InGa4Al2Sb7 (R3m)

This crystal was modelled from InGa4Al2P7 (R3m; itself made from GaP by substitution) by replacing P by Sb.

r2SCAN: meta-GGA DFT, gave the structure
HSE06: hybrid DFT, at the r2SCAN geometry

Computing times, on virtual CPUs of a shared AMD EPYC server
Method | k-points | One run
r2SCAN | 6×6×6 | 96 s on 2 CPUs
HSE06 | 3×3×3 | 71 s on 2 CPUs
PBE0+SOC | 3×3×3 | 3.5 min on 12 CPUs
One run is the wall time to compute the 14-atom cell from scratch, at fixed geometry with those k-points, plus any analysis of its bands, orbitals and charges, which differs between methods.

Spin-orbit coupling is left out of the properties listed below, though the crystal holds Sb. For the thermal conductivity, force constants were fitted to randomly displaced supercells, with k-meshes of their own, for the phonons' Boltzmann equation with three-phonon, four-phonon and isotope scattering. The crystal is perfect, ordered and at its 0 K volume, and conduction and scattering by electrons are left out. With r2SCAN or PBEsol, half of about 90 measured crystals came within a fifth and nine in ten within a factor of 2, not counting the softest and most anharmonic, for which no value is given. Where a gap was too narrow for Born charges, long-range dipole forces are left out, which in tests changed a value by up to about 10%. A random alloy can conduct several times less than an ordered one, and tens of times less if its masses differ widely. A learned potential lacks long-range dipole forces, and is typically 10 to 25% from DFT.

The crystal is trigonal (R3m). Its primitive cell in extended XYZ format, in Å:
14
Lattice="4.3888 0 0 -2.1944 -3.8008 0 0 2.5339 -25.0954" pbc="T T T"
Al 0 0 -10.775
Al 0 0 -21.369
Sb 0 0 -2.858
Sb 2.194 -1.267 -6.378
Sb 0 -2.534 -9.904
Sb 0 0 -13.451
Sb 2.194 -1.267 -16.974
Sb 2.194 1.267 -20.499
Sb 0 0 -24.031
Ga 2.194 -1.267 -3.721
Ga 0 -2.534 -7.241
Ga 2.194 -1.267 -14.32
Ga 2.194 1.267 -17.837
In 0 0 -0.034

Band gap (eV): r2SCAN gives 0.34, HSE06 gives 0.74
Formation energy (eV/atom): r2SCAN gives −0.229
Volume per atom (Å³): r2SCAN gives 29.90
Mean lattice thermal conductivity at 300 K (W/(m K)): r2SCAN gives 18.0

In r2SCAN the valence edge is mainly Sb p; the conduction edge is mainly Ga s and Sb s. The machine-learned potential PET-OMat-S disagrees on the mean lattice thermal conductivity at 300 K, giving 10.9 W/(m K). PBE0 typically makes a semiconductor's gap 0.5 eV too wide. The hybrid PBE0+SOC in a DFT program disagrees on the band gap, giving 1.10 eV.

At 0 K, r2SCAN finds no imaginary vibration at the zone centre.